Relaxed structures: SnGe11Si2

Hydrostatic pressure was applied to SnGe11Si2. The atoms and the lattice relaxed at each pressure.

SnGe11Si2 (R3m), relaxed in PBEsol (VASP):
{"group": "R3m", "cell": {"a": 4.032, "c": 69.041}, "sites": [["Ge", "3a", 0, 0, 0.0019], ["Ge", "3a", 0, 0, 0.0376], ["Ge", "3a", 0, 0, 0.1435], ["Ge", "3a", 0, 0, 0.3236], ["Ge", "3a", 0, 0, 0.4296], ["Ge", "3a", 0, 0, 0.4652], ["Ge", "3a", 0, 0, 0.568], ["Ge", "3a", 0, 0, 0.6035], ["Ge", "3a", 0, 0, 0.7158], ["Ge", "3a", 0, 0, 0.7514], ["Ge", "3a", 0, 0, 0.8557], ["Si", "3a", 0, 0, 0.1782], ["Si", "3a", 0, 0, 0.8906], ["Sn", "3a", 0, 0, 0.2855]]}

SnGe11Si2 (R3m), at 2 GPa, relaxed in r2SCAN (VASP):
{"group": "R3m", "cell": {"a": 3.995, "c": 68.632}, "sites": [["Ge", "3a", 0, 0, 0.1441], ["Ge", "3a", 0, 0, 0.2488], ["Ge", "3a", 0, 0, 0.2843], ["Ge", "3a", 0, 0, 0.3963], ["Ge", "3a", 0, 0, 0.4317], ["Ge", "3a", 0, 0, 0.5349], ["Ge", "3a", 0, 0, 0.5704], ["Ge", "3a", 0, 0, 0.6766], ["Ge", "3a", 0, 0, 0.8564], ["Ge", "3a", 0, 0, 0.9627], ["Ge", "3a", 0, 0, 0.9982], ["Si", "3a", 0, 0, 0.1092], ["Si", "3a", 0, 0, 0.8217], ["Sn", "3a", 0, 0, 0.7147]]}

SnGe11Si2 (R3m), at 2 GPa, relaxed in PBEsol (VASP):
{"group": "R3m", "cell": {"a": 3.995, "c": 68.421}, "sites": [["Ge", "3a", 0, 0, 0.1443], ["Ge", "3a", 0, 0, 0.2486], ["Ge", "3a", 0, 0, 0.2842], ["Ge", "3a", 0, 0, 0.3966], ["Ge", "3a", 0, 0, 0.432], ["Ge", "3a", 0, 0, 0.5349], ["Ge", "3a", 0, 0, 0.5704], ["Ge", "3a", 0, 0, 0.6763], ["Ge", "3a", 0, 0, 0.8566], ["Ge", "3a", 0, 0, 0.9624], ["Ge", "3a", 0, 0, 0.998], ["Si", "3a", 0, 0, 0.1094], ["Si", "3a", 0, 0, 0.8218], ["Sn", "3a", 0, 0, 0.7145]]}

SnGe11Si2 (R3m), at 4 GPa, relaxed in r2SCAN (VASP):
{"group": "R3m", "cell": {"a": 3.963, "c": 68.093}, "sites": [["Ge", "3a", 0, 0, 0.0019], ["Ge", "3a", 0, 0, 0.0374], ["Ge", "3a", 0, 0, 0.1435], ["Ge", "3a", 0, 0, 0.3234], ["Ge", "3a", 0, 0, 0.4296], ["Ge", "3a", 0, 0, 0.4651], ["Ge", "3a", 0, 0, 0.5682], ["Ge", "3a", 0, 0, 0.6036], ["Ge", "3a", 0, 0, 0.7158], ["Ge", "3a", 0, 0, 0.7513], ["Ge", "3a", 0, 0, 0.8559], ["Si", "3a", 0, 0, 0.1782], ["Si", "3a", 0, 0, 0.8907], ["Sn", "3a", 0, 0, 0.2854]]}

SnGe11Si2 (R3m), at 4 GPa, relaxed in PBEsol (VASP):
{"group": "R3m", "cell": {"a": 3.958, "c": 67.94}, "sites": [["Ge", "3a", 0, 0, 0.002], ["Ge", "3a", 0, 0, 0.0376], ["Ge", "3a", 0, 0, 0.1435], ["Ge", "3a", 0, 0, 0.3236], ["Ge", "3a", 0, 0, 0.4296], ["Ge", "3a", 0, 0, 0.4652], ["Ge", "3a", 0, 0, 0.5679], ["Ge", "3a", 0, 0, 0.6033], ["Ge", "3a", 0, 0, 0.7159], ["Ge", "3a", 0, 0, 0.7514], ["Ge", "3a", 0, 0, 0.8557], ["Si", "3a", 0, 0, 0.1782], ["Si", "3a", 0, 0, 0.8905], ["Sn", "3a", 0, 0, 0.2856]]}

SnGe11Si2 (R3m), at 6 GPa, relaxed in r2SCAN (VASP):
{"group": "R3m", "cell": {"a": 3.936, "c": 67.63}, "sites": [["Ge", "3a", 0, 0, 0.1441], ["Ge", "3a", 0, 0, 0.2487], ["Ge", "3a", 0, 0, 0.2842], ["Ge", "3a", 0, 0, 0.3965], ["Ge", "3a", 0, 0, 0.4318], ["Ge", "3a", 0, 0, 0.5349], ["Ge", "3a", 0, 0, 0.5704], ["Ge", "3a", 0, 0, 0.6765], ["Ge", "3a", 0, 0, 0.8565], ["Ge", "3a", 0, 0, 0.9626], ["Ge", "3a", 0, 0, 0.9981], ["Si", "3a", 0, 0, 0.1093], ["Si", "3a", 0, 0, 0.8217], ["Sn", "3a", 0, 0, 0.7146]]}

SnGe11Si2 (R3m), at 6 GPa, relaxed in PBEsol (VASP):
{"group": "R3m", "cell": {"a": 3.923, "c": 67.55}, "sites": [["Ge", "3a", 0, 0, 0.1443], ["Ge", "3a", 0, 0, 0.2486], ["Ge", "3a", 0, 0, 0.2841], ["Ge", "3a", 0, 0, 0.3968], ["Ge", "3a", 0, 0, 0.4321], ["Ge", "3a", 0, 0, 0.5348], ["Ge", "3a", 0, 0, 0.5703], ["Ge", "3a", 0, 0, 0.6764], ["Ge", "3a", 0, 0, 0.8564], ["Ge", "3a", 0, 0, 0.9625], ["Ge", "3a", 0, 0, 0.998], ["Si", "3a", 0, 0, 0.1095], ["Si", "3a", 0, 0, 0.8217], ["Sn", "3a", 0, 0, 0.7144]]}
